Relaxed structures: Ba2TiSnO6

In Ba2TiSnO6, every Ti atom was replaced by Zr, Nb or Pb. Each began in the structure of Ba2TiSnO6, and the atoms and the lattice relaxed within its symmetry.

Ba2PbSnO6 (P4/mmm), unstable to distortion according to a learned potential, relaxed in PBE (VASP):
{"group": "P4/mmm", "cell": {"a": 6.046, "c": 4.274}, "sites": [["Ba", "2e", 0, 0.5, 0.5], ["O", "1b", 0, 0, 0.5], ["O", "1d", 0.5, 0.5, 0.5], ["O", "4j", 0.2566, 0.2566, 0], ["Pb", "1a", 0, 0, 0], ["Sn", "1c", 0.5, 0.5, 0]]}
